Relaxed structures: Co3Ag3Sb2

One point defect at a time was put into Co3Ag3Sb2: Sb vacancy (13-fold site); Ag vacancy (next to 6 Ag, 2 Co and 4 Sb). The perfect cell has 32 atoms. Its lattice was held, and the atoms relaxed.

A neutral Sb vacancy (13-fold site) in Co3Ag3Sb2 (P4mm), 32-atom cell, spin-polarized, relaxed in PBEsol:
{"group": "I4mm", "cell": {"a": 7.914, "c": 15.948}, "sites": [["Ag", "8c", 0.2306, 0.2306, 0.2402], ["Ag", "8d", 0, 0.248, 0.3774], ["Ag", "8d", 0, 0.2482, 0.8782], ["Co", "8c", 0.2483, 0.2483, 0.5275], ["Co", "8d", 0, 0.2496, 0.6211], ["Co", "8d", 0, 0.257, 0.1149], ["Sb", "2a", 0, 0, 0.0187], ["Sb", "2a", 0, 0, 0.5144], ["Sb", "2a", 0, 0, 0.7273], ["Sb", "4b", 0, 0.5, 0.0117], ["Sb", "4b", 0, 0.5, 0.2272]]}

A neutral Ag vacancy (next to 6 Ag, 2 Co and 4 Sb) in Co3Ag3Sb2 (P4mm), 32-atom cell, spin-polarized, relaxed in PBEsol:
{"group": "Imm2", "cell": {"a": 7.914, "b": 7.914, "c": 15.948}, "sites": [["Ag", "2a", 0, 0, 0.8823], ["Ag", "2b", 0, 0.5, 0.3855], ["Ag", "2b", 0, 0.5, 0.8762], ["Ag", "4c", 0.2486, 0, 0.7477], ["Ag", "4c", 0.249, 0.5, 0.7394], ["Ag", "8e", 0.238, 0.2343, 0.3784], ["Co", "2a", 0, 0, 0.1179], ["Co", "2a", 0, 0, 0.6196], ["Co", "2b", 0, 0.5, 0.1242], ["Co", "2b", 0, 0.5, 0.6082], ["Co", "4c", 0.2439, 0.5, 0.0264], ["Co", "4c", 0.2439, 0, 0.0238], ["Co", "8e", 0.2497, 0.2502, 0.6174], ["Sb", "4d", 0, 0.2349, 0.5107], ["Sb", "4d", 0, 0.2482, 0.2272], ["Sb", "4d", 0, 0.2517, 0.7234], ["Sb", "4d", 0, 0.2558, 0.013]]}
